Relaxed structures: Nb3Ru4In

In Nb3Ru4In, one Nb atom in 12 (8-fold site) was replaced by Sc, V or Zr. All runs used one cell of 32 atoms, in which the atoms and the lattice relaxed.

Sc substituting for Nb (8-fold site) in Nb3Ru4In (R-3m), 1 in 12, relaxed in r2SCAN:
{"group": "R-3m", "cell": {"a": 8.942, "c": 22.005}, "sites": [["In", "3b", 0, 0, 0.5], ["In", "9d", 0, 0.5, 0.5], ["Nb", "6c", 0, 0, 0.2494], ["Nb", "9e", 0, 0.5, 0], ["Nb", "18h", 0.0002, 0.5001, 0.2489], ["Ru", "6c", 0, 0, 0.1226], ["Ru", "6c", 0, 0, 0.3726], ["Ru", "18h", 0.0012, 0.5006, 0.1214], ["Ru", "18h", 0.0014, 0.5007, 0.3724], ["Sc", "3a", 0, 0, 0]]}

Sc substituting for Nb (8-fold site) in Nb3Ru4In (R-3m), 1 in 12, relaxed in PBEsol:
{"group": "R-3m", "cell": {"a": 8.888, "c": 21.871}, "sites": [["In", "3b", 0, 0, 0.5], ["In", "9d", 0, 0.5, 0.5], ["Nb", "6c", 0, 0, 0.2494], ["Nb", "9e", 0, 0.5, 0], ["Nb", "18h", 0.0001, 0.5, 0.2489], ["Ru", "6c", 0, 0, 0.1226], ["Ru", "6c", 0, 0, 0.3726], ["Ru", "18h", 0.0011, 0.5005, 0.1214], ["Ru", "18h", 0.0011, 0.5005, 0.3723], ["Sc", "3a", 0, 0, 0]]}

V substituting for Nb (8-fold site) in Nb3Ru4In (R-3m), 1 in 12, spin-polarized, relaxed in r2SCAN:
{"group": "R-3m", "cell": {"a": 8.933, "c": 21.946}, "sites": [["In", "3b", 0, 0, 0.5], ["In", "9d", 0, 0.5, 0.5], ["Nb", "6c", 0, 0, 0.2472], ["Nb", "9e", 0, 0.5, 0], ["Nb", "18h", 0.0057, 0.5028, 0.75], ["Ru", "6c", 0, 0, 0.1204], ["Ru", "6c", 0, 0, 0.3717], ["Ru", "18h", 0.0009, 0.5004, 0.1208], ["Ru", "18h", 0.0051, 0.5026, 0.3713], ["V", "3a", 0, 0, 0]]}

V substituting for Nb (8-fold site) in Nb3Ru4In (R-3m), 1 in 12, spin-polarized, relaxed in PBEsol:
{"group": "R-3m", "cell": {"a": 8.865, "c": 21.823}, "sites": [["In", "3b", 0, 0, 0.5], ["In", "9d", 0, 0.5, 0.5], ["Nb", "6c", 0, 0, 0.2478], ["Nb", "9e", 0, 0.5, 0], ["Nb", "18h", 0.0051, 0.5026, 0.7499], ["Ru", "6c", 0, 0, 0.1202], ["Ru", "6c", 0, 0, 0.3714], ["Ru", "18h", 0.0001, 0.5001, 0.121], ["Ru", "18h", 0.0006, 0.5003, 0.3715], ["V", "3a", 0, 0, 0]]}

Zr substituting for Nb (8-fold site) in Nb3Ru4In (R-3m), 1 in 12, relaxed in r2SCAN:
{"group": "R-3m", "cell": {"a": 8.96, "c": 22.03}, "sites": [["In", "3b", 0, 0, 0.5], ["In", "9d", 0, 0.5, 0.5], ["Nb", "6c", 0, 0, 0.2495], ["Nb", "9e", 0, 0.5, 0], ["Nb", "18h", 0.0022, 0.5011, 0.2484], ["Ru", "6c", 0, 0, 0.1229], ["Ru", "6c", 0, 0, 0.3725], ["Ru", "18h", 0.0011, 0.5005, 0.1213], ["Ru", "18h", 0.0028, 0.5014, 0.3722], ["Zr", "3a", 0, 0, 0]]}

Zr substituting for Nb (8-fold site) in Nb3Ru4In (R-3m), 1 in 12, relaxed in PBEsol:
{"group": "R-3m", "cell": {"a": 8.907, "c": 21.893}, "sites": [["In", "3b", 0, 0, 0.5], ["In", "9d", 0, 0.5, 0.5], ["Nb", "6c", 0, 0, 0.2494], ["Nb", "9e", 0, 0.5, 0], ["Nb", "18h", 0.002, 0.501, 0.2485], ["Ru", "6c", 0, 0, 0.1229], ["Ru", "6c", 0, 0, 0.3724], ["Ru", "18h", 0.0009, 0.5005, 0.1214], ["Ru", "18h", 0.0028, 0.5014, 0.3722], ["Zr", "3a", 0, 0, 0]]}

Zr substituting for Nb (8-fold site) in Nb3Ru4In (R-3m), 1 in 12, relaxed in HSE06:
{"group": "R-3m", "cell": {"a": 8.901, "c": 21.956}, "sites": [["In", "3b", 0, 0, 0.5], ["In", "9d", 0, 0.5, 0.5], ["Nb", "6c", 0, 0, 0.2524], ["Nb", "9e", 0, 0.5, 0], ["Nb", "18h", 0.0039, 0.5019, 0.2493], ["Ru", "6c", 0, 0, 0.123], ["Ru", "6c", 0, 0, 0.3745], ["Ru", "18h", 0.0007, 0.5004, 0.1225], ["Ru", "18h", 0.001, 0.5005, 0.6266], ["Zr", "3a", 0, 0, 0]]}
